Crystal record: CuAl5O8 (Pmna)

This crystal was built from LiAl5O8 (Pmna; itself made from LiGa5O8 by substitution) by replacing Li by Cu.

How was it computed?
Structure relaxed by PBEsol in our DFT code. Also run on that structure: the hybrid HSEsol (VASP) and local-orbital PBE+U (SIESTA; U = 4.5 eV on Cu 3d).

Computing times, on virtual CPUs of a shared Intel Xeon (Granite Rapids) server
Method | k-points | One run
PBEsol (our DFT code) | 4×4×3 | 2.8 min on 1 CPU
PBE+U (SIESTA) | 4×4×3 | not given
HSEsol (VASP) | 2×2×2 | not given
One run is the wall time to compute the 28-atom cell from scratch, at fixed geometry with those k-points, plus any analysis of its bands, orbitals and charges, which differs between methods.

What does the calculation predict?
Property | Method and value
Band gap (eV) | PBEsol gives 0.30, HSEsol gives 2.33, PBE+U gives 1.10
Formation energy (eV/atom) | PBEsol gives −2.681
Volume per atom (Å³) | PBEsol gives 9.25
Bulk modulus (GPa) | PBEsol gives 214
Harmonic-mean electron mass (m_e) | PBEsol gives 0.364, PBE+U gives 0.366
Shear modulus (GPa) | PBEsol gives 97

In PBEsol the gap is direct; the valence edge is mainly Cu d and O p; the conduction edge is mainly Al s and O s. The force field rigid-ion Morse disagrees on the volume per atom, giving 8.44 Å³.

What is known of its stability?
At 0 K, PBEsol finds no imaginary vibration at the zone centre.

Where are the atoms?
{"space_group": "Pmna (No. 53)", "abc_angstrom": [5.7, 5.677, 8.006], "angles": [90, 90, 90], "sites": [["Cu", "2c", 0, 0.5, 0.5], ["O", "4h", 0, 0.0125, 0.7401], ["O", "8i", 0.2447, 0.2233, 0.5145], ["O", "4h", 0, 0.5195, 0.2228], ["Al", "4h", 0, 0.2419, 0.1146], ["Al", "2b", 0, 0, 0.5], ["Al", "4g", 0.25, 0.7388, 0.25]]}

Cu has 6 O at 2.10 to 2.22 Å.